Relaxed structures: AgZn2GaSe4

In AgZn2GaSe4, one Ga atom in 4 was replaced by Ge, Cd or Sn. All runs used one cell of 32 atoms, in which the atoms and the lattice relaxed.

AgZn2GaSe4 (Pm), relaxed in r2SCAN:
{"group": "Pm", "cell": {"a": 6.748, "b": 3.999, "c": 7.108, "beta": 90.21}, "sites": [["Ag", "1a", 0.0163, 0, 0.0002], ["Ga", "1b", 0.5191, 0.5, 0.8179], ["Se", "1a", 0.3994, 0, 0.9951], ["Se", "1a", 0.8732, 0, 0.3369], ["Se", "1b", 0.3644, 0.5, 0.4999], ["Se", "1b", 0.8659, 0.5, 0.815], ["Zn", "1a", 0.5169, 0, 0.341], ["Zn", "1b", 0.9802, 0.5, 0.4977]]}

AgZn2GaSe4 (Pm), relaxed in r2SCAN+D3(BJ)-ATM:
{"group": "Pm", "cell": {"a": 6.724, "b": 3.981, "c": 7.074, "beta": 90.26}, "sites": [["Ag", "1a", 0.017, 0, 0.0007], ["Ga", "1b", 0.519, 0.5, 0.8178], ["Se", "1a", 0.3994, 0, 0.9953], ["Se", "1a", 0.8728, 0, 0.3369], ["Se", "1b", 0.3638, 0.5, 0.4995], ["Se", "1b", 0.8661, 0.5, 0.8152], ["Zn", "1a", 0.5164, 0, 0.3407], ["Zn", "1b", 0.981, 0.5, 0.4977]]}

AgZn2GaSe4 (Pm), relaxed in HSE06:
{"group": "Pm", "cell": {"a": 6.775, "b": 4.022, "c": 7.144, "beta": 90.17}, "sites": [["Ag", "1a", 0.0144, 0, 0.9993], ["Ga", "1b", 0.5191, 0.5, 0.818], ["Se", "1a", 0.3995, 0, 0.9934], ["Se", "1a", 0.8744, 0, 0.3367], ["Se", "1b", 0.3661, 0.5, 0.5016], ["Se", "1b", 0.8648, 0.5, 0.8155], ["Zn", "1a", 0.518, 0, 0.3409], ["Zn", "1b", 0.9791, 0.5, 0.4984]]}

AgZn2GaSe4 (Pm), relaxed in r2SCAN50:
{"group": "Pm", "cell": {"a": 6.729, "b": 3.982, "c": 7.091, "beta": 90.3}, "sites": [["Ag", "1a", 0.015, 0, 0.0003], ["Ga", "1b", 0.5184, 0.5, 0.8182], ["Se", "1a", 0.4018, 0, 0.9921], ["Se", "1a", 0.8732, 0, 0.3378], ["Se", "1b", 0.3667, 0.5, 0.5029], ["Se", "1b", 0.8623, 0.5, 0.8139], ["Zn", "1a", 0.5172, 0, 0.3403], ["Zn", "1b", 0.9807, 0.5, 0.4984]]}

Ge substituting for Ga in AgZn2GaSe4 (Pm), 1 in 4, spin-polarized, relaxed in r2SCAN:
32
Lattice="-6.7179 0 7.1373 6.7045 0 7.1623 -6.7112 8.0736 -0.0125" pbc="T T T"
Se -0.852 2.018 1.341
Se -4.25 6.082 3.539
Se -4.248 2.018 3.568
Zn -0.115 2.018 3.626
Zn -6.827 6.06 3.578
Se -7.544 4.044 4.719
Se -0.845 4.043 4.729
Zn -3.249 4.077 4.665
Zn -9.96 8.034 4.652
Se -7.556 8.067 4.716
Zn -3.237 8.066 4.747
Ag -6.635 4.043 7.148
Se -4.051 4.186 7.083
Se -10.762 7.925 7.07
Ag -13.346 8.067 7.136
Ag 0.065 0.026 7.154
Se 2.671 0.031 7.216
Ag 0.065 4.011 7.154
Se 2.671 4.005 7.216
Ge -3.346 2.018 8.415
Ga -9.943 6.018 8.409
Ga -3.232 6.093 8.421
Se -0.958 2.018 8.491
Ga 3.501 2.018 8.467
Se -0.888 6.043 8.475
Se -7.599 6.068 8.463
Se -4.257 6.029 10.689
Zn -6.834 6.05 10.728
Zn -0.138 2.018 10.763
Se -4.277 2.018 10.876
Zn -3.244 4.045 11.897
Se -7.55 8.067 11.869

Ge substituting for Ga in AgZn2GaSe4 (Pm), 1 in 4, spin-polarized, relaxed in PBEsol:
32
Lattice="-6.6646 0 7.0826 6.6416 0 7.0982 -6.6531 8.0392 -0.0078" pbc="T T T"
Se -0.823 2.01 1.314
Se -4.217 6.056 3.524
Se -4.21 2.01 3.555
Zn -0.106 2.01 3.599
Zn -6.762 6.033 3.558
Zn -3.225 4.058 4.633
Zn -9.878 8 4.625
Se -7.469 4.024 4.695
Se -0.828 4.026 4.702
Se -7.481 8.033 4.694
Zn -3.214 8.031 4.711
Se -4.048 4.163 7.018
Se -10.701 7.896 7.01
Ag 0.043 0.024 7.106
Se 2.615 0.029 7.136
Ag -6.599 4.027 7.102
Ag 0.043 3.996 7.106
Se 2.615 3.991 7.136
Ag -13.253 8.032 7.094
Ge -3.327 2.01 8.338
Ga -9.871 5.992 8.339
Ga -3.218 6.066 8.346
Se -0.913 2.01 8.406
Ga 3.456 2.01 8.384
Se -7.517 6.04 8.383
Se -0.864 6.018 8.391
Zn -6.773 6.026 10.648
Se -4.228 6.003 10.615
Zn -0.126 2.01 10.671
Se -4.246 2.01 10.794
Zn -3.225 4.028 11.801
Se -7.481 8.035 11.786

Ge substituting for Ga in AgZn2GaSe4 (Pm), 1 in 4, spin-polarized, relaxed in r2SCAN50:
32
Lattice="-6.6825 0 7.0916 6.6874 0 7.1336 -6.6849 8.0635 -0.021" pbc="T T T"
Se -0.868 2.016 1.324
Se -4.218 2.016 3.528
Zn -6.794 6.056 3.548
Se -4.213 6.066 3.503
Zn -0.111 2.016 3.589
Zn -9.911 8.026 4.63
Se -0.832 -0.001 4.693
Se -7.509 4.041 4.673
Se -0.832 4.032 4.693
Zn -3.226 4.069 4.651
Zn -3.215 8.049 4.719
Ag 0.063 0.025 7.119
Ag -6.597 4.043 7.096
Ag 0.063 4.006 7.119
Se -4 4.204 7.078
Se -10.685 7.891 7.057
Ag -13.282 8.052 7.075
Se 2.686 0.043 7.208
Se 2.686 3.989 7.208
Ge -3.351 2.016 8.363
Ga 3.501 2.016 8.432
Ga -9.89 5.992 8.357
Se -0.893 6.039 8.434
Se -7.578 6.056 8.413
Ga -3.205 6.104 8.378
Se -1.015 2.016 8.452
Se -4.211 6.029 10.615
Zn -0.136 2.016 10.702
Zn -6.791 6.039 10.66
Se -4.22 2.016 10.768
Zn -3.212 4.046 11.831
Se -7.506 8.055 11.786

Cd substituting for Ga in AgZn2GaSe4 (Pm), 1 in 4, relaxed in r2SCAN:
32
Lattice="-6.7744 0 7.1367 6.7494 0 7.1508 -6.7619 8.0107 -0.007" pbc="T T T"
Se -0.853 2.003 1.368
Se -4.291 6.043 3.525
Se -4.227 2.003 3.604
Zn -6.861 5.996 3.592
Zn -0.095 2.003 3.672
Zn 3.484 0.028 4.725
Se -7.62 3.985 4.702
Se -0.873 4.035 4.732
Zn -3.288 4.077 4.716
Zn -10.05 7.939 4.709
Se -7.634 7.981 4.725
Ag 0.101 4.031 7.135
Se -4.159 4.162 7.059
Se -10.921 7.854 7.052
Ag -6.661 7.985 7.128
Se 2.727 0.028 7.205
Ag -6.778 4.041 7.151
Se 2.727 3.977 7.205
Ag -0.016 7.975 7.158
Cd -3.328 2.003 8.422
Se -0.746 2.003 8.441
Ga -10.074 6.014 8.384
Ga -3.312 6.002 8.391
Ga 3.521 2.003 8.486
Se -7.701 6.049 8.474
Se -0.939 5.967 8.481
Zn -0.055 2.003 10.702
Zn -6.874 6.02 10.736
Se -4.303 5.973 10.669
Se -4.367 2.003 10.888
Se -0.871 0.02 11.852
Zn -3.29 3.977 11.861

Cd substituting for Ga in AgZn2GaSe4 (Pm), 1 in 4, relaxed in PBEsol:
32
Lattice="-6.7242 0 7.0774 6.6936 0 7.0858 -6.7089 7.9657 -0.0042" pbc="T T T"
Se -0.824 1.991 1.332
Se -4.26 6.008 3.513
Se -4.2 1.991 3.583
Zn -0.092 1.991 3.631
Zn -6.8 5.964 3.565
Zn 3.453 0.024 4.689
Se -7.554 3.963 4.674
Zn -3.266 4.048 4.681
Se -0.86 4.009 4.703
Zn -9.975 7.901 4.677
Se -7.569 7.939 4.699
Se -4.155 4.118 6.999
Se -10.864 7.83 6.995
Se 2.677 0.021 7.127
Ag -6.736 4.023 7.092
Ag 0.095 4.002 7.073
Se 2.677 3.962 7.127
Ag -6.614 7.946 7.069
Ag -0.027 7.925 7.096
Ga -9.998 5.988 8.315
Ga -3.289 5.96 8.319
Cd -3.304 1.991 8.354
Se -0.74 1.991 8.356
Ga 3.489 1.991 8.399
Se -0.911 5.93 8.393
Se -7.62 6.019 8.388
Zn -0.05 1.991 10.61
Se -4.276 5.941 10.594
Zn -6.815 5.985 10.647
Se -4.336 1.991 10.794
Se -0.861 0.02 11.76
Zn -3.271 3.959 11.766

Cd substituting for Ga in AgZn2GaSe4 (Pm), 1 in 4, relaxed in HSE06:
32
Lattice="-6.8012 0 7.2064 6.7807 0 7.2249 -6.791 8.0147 -0.0093" pbc="T T T"
Se -0.867 2.004 1.379
Se -4.298 6.044 3.543
Se -4.235 2.004 3.625
Zn -6.893 5.99 3.62
Zn -0.098 2.004 3.688
Zn 3.509 0.031 4.767
Se -7.645 3.988 4.766
Se -0.866 4.037 4.779
Zn -3.293 4.079 4.762
Zn -10.084 7.943 4.753
Se -7.657 7.985 4.769
Se -4.17 4.166 7.134
Se -10.96 7.856 7.125
Ag 0.087 4.013 7.198
Ag -6.81 4.057 7.232
Ag -6.704 8.009 7.189
Ag -0.019 7.965 7.242
Se 2.744 0.031 7.289
Se 2.744 3.976 7.289
Cd -3.354 2.004 8.5
Se -0.757 2.004 8.547
Ga -10.119 6.017 8.465
Ga -3.328 6.005 8.474
Ga 3.535 2.004 8.574
Se -0.946 5.943 8.569
Se -7.737 6.079 8.56
Zn -0.053 2.004 10.824
Zn -6.903 6.032 10.836
Se -4.308 5.978 10.759
Se -4.374 2.004 10.978
Se -0.865 0.019 11.991
Zn -3.292 3.977 11.973

Sn substituting for Ga in AgZn2GaSe4 (Pm), 1 in 4, spin-polarized, relaxed in r2SCAN:
32
Lattice="-6.7321 0 7.1872 6.703 0 7.1973 -6.7175 8.1171 -0.0051" pbc="T T T"
Se -0.824 2.029 1.382
Se -4.254 6.135 3.545
Se -4.227 2.029 3.603
Zn -6.836 6.089 3.609
Zn -0.139 2.029 3.694
Se -7.548 4.057 4.74
Zn -3.257 4.13 4.667
Zn -9.975 8.046 4.662
Se -0.855 4.081 4.761
Se -7.573 8.094 4.755
Zn -3.235 8.102 4.81
Se -10.829 7.845 7.046
Se -4.112 4.33 7.051
Ag -6.71 4.067 7.196
Ag 0.072 4.065 7.181
Ag -13.427 8.108 7.191
Ag -6.645 8.111 7.176
Se 2.687 0.044 7.275
Se 2.687 4.014 7.275
Sn -3.427 2.029 8.452
Se -0.853 2.029 8.523
Ga 3.518 2.029 8.53
Ga -9.958 6.029 8.465
Se -7.616 6.108 8.532
Ga -3.241 6.146 8.47
Se -0.899 6.068 8.538
Se -4.269 6.04 10.737
Zn -0.124 2.029 10.812
Zn -6.85 6.086 10.801
Se -4.33 2.029 11.089
Se -0.845 0.001 11.937
Zn -3.25 4.074 12.002

Sn substituting for Ga in AgZn2GaSe4 (Pm), 1 in 4, spin-polarized, relaxed in PBEsol:
32
Lattice="-6.6819 0 7.1258 6.6454 0 7.1289 -6.6637 8.0801 -0.0015" pbc="T T T"
Ag -6.656 8.068 0.017
Se -0.799 2.02 1.347
Se -4.224 6.104 3.531
Se -4.192 2.02 3.584
Zn -6.775 6.06 3.584
Zn -0.136 2.02 3.655
Zn -3.234 4.105 4.633
Zn -9.897 8.015 4.632
Se -7.479 4.038 4.713
Se -0.839 4.062 4.729
Se -7.502 8.058 4.728
Zn -3.214 8.061 4.766
Se -4.114 4.298 6.984
Se -10.778 7.822 6.982
Ag 0.055 4.046 7.126
Ag -6.674 4.052 7.144
Ag -6.608 8.074 7.125
Se 2.634 0.037 7.188
Se 2.634 4.003 7.188
Sn -3.392 2.02 8.375
Se -0.801 2.02 8.434
Ga 3.476 2.02 8.435
Ga -9.89 6.007 8.389
Se -0.875 6.039 8.445
Se -7.539 6.081 8.444
Ga -3.227 6.113 8.391
Zn -0.11 2.02 10.721
Se -4.242 6.016 10.658
Zn -6.793 6.06 10.711
Se -4.303 2.02 10.994
Se -0.834 0.002 11.842
Zn -3.232 4.059 11.893

Sn substituting for Ga in AgZn2GaSe4 (Pm), 1 in 4, spin-polarized, relaxed in r2SCAN+D3(BJ)-ATM:
32
Lattice="-6.7037 0 7.1573 6.6741 0 7.1669 -6.6889 8.0783 -0.0048" pbc="T T T"
Se -0.815 2.02 1.381
Se -4.238 6.108 3.53
Se -4.216 2.02 3.586
Zn -6.801 6.061 3.595
Zn -0.133 2.02 3.686
Zn -3.246 4.108 4.644
Zn -9.935 8.01 4.639
Se -7.514 4.039 4.721
Se -0.853 4.063 4.744
Se -7.542 8.054 4.739
Zn -3.222 8.059 4.793
Se -4.095 4.31 7.014
Se -10.783 7.807 7.009
Ag 0.077 0 7.152
Se 2.676 0.043 7.243
Ag -6.68 4.044 7.165
Ag 0.077 4.039 7.152
Se 2.676 3.996 7.243
Ag -13.368 8.073 7.16
Sn -3.433 2.02 8.418
Ga -9.915 6.003 8.43
Ga -3.226 6.114 8.434
Se -0.864 2.02 8.485
Ga 3.504 2.02 8.493
Se -0.89 6.038 8.5
Se -7.579 6.08 8.496
Se -4.253 6.009 10.692
Zn -0.124 2.02 10.763
Zn -6.816 6.056 10.757
Se -4.314 2.02 11.052
Se -0.84 0.001 11.888
Zn -3.237 4.058 11.956

Sn substituting for Ga in AgZn2GaSe4 (Pm), 1 in 4, spin-polarized, relaxed in r2SCAN50:
32
Lattice="-6.6961 0 7.1485 6.6792 0 7.17 -6.6877 8.1068 -0.0107" pbc="T T T"
Se -0.839 2.027 1.37
Se -4.215 6.122 3.51
Se -4.199 2.027 3.564
Zn -6.798 6.085 3.583
Zn -0.13 2.027 3.663
Zn -9.922 8.036 4.64
Se -7.508 4.056 4.703
Zn -3.234 4.124 4.65
Se -0.842 4.071 4.728
Se -7.529 8.089 4.717
Zn -3.213 8.088 4.79
Se -4.056 4.35 7.044
Se -10.743 7.81 7.033
Ag -13.353 8.095 7.143
Ag 0.063 0.002 7.155
Ag -6.665 4.065 7.154
Ag 0.063 4.051 7.155
Se 2.695 0.057 7.272
Se 2.695 3.996 7.272
Sn -3.449 2.027 8.401
Ga -9.902 6.003 8.42
Ga -3.215 6.157 8.431
Se -0.932 2.027 8.491
Ga 3.511 2.027 8.498
Se -7.591 6.095 8.49
Se -0.903 6.065 8.501
Se -4.223 6.038 10.669
Zn -6.807 6.075 10.742
Zn -0.132 2.027 10.757
Se -4.275 2.027 10.998
Zn -3.221 4.072 11.949
Se -7.517 8.105 11.862
